Monoclinic Ti4Mo from first principles

This crystal was modelled from Ta4Mo (C2/m) by replacing Ta by Ti.

We optimised the atoms and lattice with plane-wave r2SCAN, keeping the symmetry. For comparison we relaxed it with PBEsol.

Computing times, on virtual CPUs of a shared AMD EPYC server
Method | k-points | One run
r2SCAN | 9×9×13 | 78 s on 1 CPU
PBEsol | 9×9×13 | 62 s on 1 CPU
r2SCAN+SOC | 9×9×13 | 91 s on 6 CPUs
HSE06 | 7×7×11 | 67 s on 4 CPUs
One run is the wall time to compute the 5-atom cell from scratch, at fixed geometry with those k-points, plus any analysis of its bands, orbitals and charges, which differs between methods.

The plasma energy is the unscreened one, from the bands' slopes on the Fermi surface, which was sampled on a fine grid of its own, and not on the k-mesh. It is not the plasmon's energy, which is shifted by transitions between bands. Among metals that have been measured, Drude fits to optical data mostly come within 10% of such values for simple and noble metals. They are up to about 40% lower for transition metals and their compounds, and lower still for strongly correlated ones. The mean over directions is a root mean square. The product ρλ of resistivity and mean free path follows from the Fermi surface alone, which was sampled on a fine grid of its own, and not on the k-mesh. It assumes one mean free path λ for all electrons, and gives neither ρ nor λ by itself. The smaller it is, the less resistivity a thin film's or wire's surfaces add. As a guide to real films it is rough: among metals that have been measured, fits to resistivity against thickness match it for some, and are larger for most, at times tenfold. The mean over directions is a harmonic one.

Property | Method and value
Formation energy (eV/atom) | r2SCAN gives −0.035, PBEsol gives −0.043
Volume per atom (Å³) | r2SCAN gives 16.70, PBEsol gives 16.16
Drude plasma energy (mean over directions), in eV | r2SCAN gives 3.71, PBEsol gives 3.87
Resistivity times mean free path, ρλ (mean over directions), in 10⁻¹⁶ Ω m² | r2SCAN gives 9.91, PBEsol gives 8.52

It has no band gap in r2SCAN, and the states at the Fermi level are mainly Ti d. It has none in HSE06 either.

At 0 K, r2SCAN finds no imaginary vibration in a supercell of 225 atoms.

The crystal is monoclinic (C2/m). Its primitive cell in extended XYZ format, in Å:
5
Lattice="6.5694 -2.2576 -0.2124 6.5694 2.2576 -0.2124 -0.4804 0 2.8314" pbc="T T T"
Mo 0 0 0
Ti 2.058 0 2.515
Ti 10.6 0 -0.109
Ti 4.961 0 1.611
Ti 7.698 0 0.796